Relaxed structures: CdZn2In2O6

In CdZn2In2O6, every In atom was replaced by Al, Sc or Ga. Each began in the structure of CdZn2In2O6, and the atoms and the lattice relaxed within its symmetry.

CdZn2Ga2O6 (R3m), held on the lattice of CdZn2In2O6, relaxed in PBE:
{"group": "R3m", "cell": {"a": 3.493, "c": 43.674}, "sites": [["Cd", "3a", 0, 0, 0.1334], ["Ga", "3a", 0, 0, 0.8676], ["Ga", "3a", 0, 0, 0.9961], ["O", "3a", 0, 0, 0.0805], ["O", "3a", 0, 0, 0.2019], ["O", "3a", 0, 0, 0.308], ["O", "3a", 0, 0, 0.6851], ["O", "3a", 0, 0, 0.8216], ["O", "3a", 0, 0, 0.914], ["Zn", "3a", 0, 0, 0.2602], ["Zn", "3a", 0, 0, 0.7317]]}
